MgPdPt2N3F3 (Pm)

This crystal was built from MgPt3N3F3 (Pm; itself made from MgPt3O6 by substitution) by replacing 33.3% of the Pt by Pd in an ordered pattern.

We optimised the atoms and lattice with plane-wave PBE in Quantum ESPRESSO, keeping the symmetry. For comparison we relaxed it with the machine-learned potential PET-MAD-S 1.6.

Computing times, on virtual CPUs of a shared server
Method | k-points | One run
PBE (Quantum ESPRESSO) | 6×11×4 | 2.7 min on 8 CPUs
r2SCAN (VASP) | 6×11×4 | not given
PET-MAD-S 1.6 | n/a | under 1 s on 1 CPU
One run is the wall time to compute the 10-atom cell from scratch, at fixed geometry with those k-points, plus any analysis of its bands, orbitals and charges, which differs between methods.

The density of states is a broadened average over interpolated bands, and can be 20% or more from the value at the Fermi level itself.

The crystal is monoclinic (Pm). Its primitive cell in extended XYZ format, in Å:
10
Lattice="0 6.2746 -0.1506 3.0703 0 0 0 -3.75 -7.0472" pbc="T T T"
N 0 4.292 -0.363
N 0 1.827 -0.125
N 1.535 2.72 -2.553
F 0 2.417 -5.174
F 0 0.027 -2.011
F 1.535 0.19 -4.161
Mg 0 1.322 -3.525
Pd 1.535 4.377 -3.402
Pt 0 2.446 -7.19
Pt 1.535 3.032 -0.589

At 0 K, PET-MAD-S 1.6 finds it unstable, with imaginary vibration in a supercell of 80 atoms (down to 49i cm⁻¹).

Method | Formation energy (eV/atom) | Volume per atom (Å³) | Bulk modulus (GPa) | Density of states within 0.4 eV of E_F (states/eV per atom)
PBE | −0.477 | 13.75 | n/a | 0.36
PET-MAD-S 1.6 | −0.585 | 13.08 | 90 | n/a

It has no band gap in PBE.